Relaxed structures: MnPd

In MnPd, every Pd atom was replaced by V or Hg. Each began in the structure of MnPd, and the atoms and the lattice relaxed within its symmetry.

MnPd (Pm-3m), spin-polarized, relaxed in LDA (VASP):
{"group": "Pm-3m", "cell": {"a": 3.002}, "sites": [["Mn", "1a", 0, 0, 0], ["Pd", "1b", 0.5, 0.5, 0.5]]}

MnHg (Pm-3m), spin-polarized, relaxed in LDA (VASP):
{"group": "Pm-3m", "cell": {"a": 3.175}, "sites": [["Hg", "1b", 0.5, 0.5, 0.5], ["Mn", "1a", 0, 0, 0]]}

MnHg (Pm-3m), held on the lattice of MnPd, spin-polarized, relaxed in LDA (VASP):
{"group": "Pm-3m", "cell": {"a": 3.002}, "sites": [["Hg", "1b", 0.5, 0.5, 0.5], ["Mn", "1a", 0, 0, 0]]}
